Relaxed structures: NbWS4

In NbWS4, one Nb atom in 4 was replaced by Sc, Fe or Ta. All runs used one cell of 24 atoms, in which the atoms and the lattice relaxed.

Fe substituting for Nb in NbWS4 (P-6m2), 1 in 4, relaxed in PBE+D3(BJ) (VASP) (doubtful):
{"group": "P-6m2", "cell": {"a": 6.373, "c": 11.959}, "sites": [["Fe", "1b", 0, 0, 0.5], ["Nb", "3k", 0.0014, 0.5007, 0.5], ["S", "2g", 0, 0, 0.1303], ["S", "2h", "1/3", "2/3", 0.3662], ["S", "6n", 0.3158, 0.1579, 0.3723], ["S", "6n", 0.5, 0.0001, 0.1306], ["W", "1c", "1/3", "2/3", 0], ["W", "3j", 0.3332, 0.1666, 0]]}
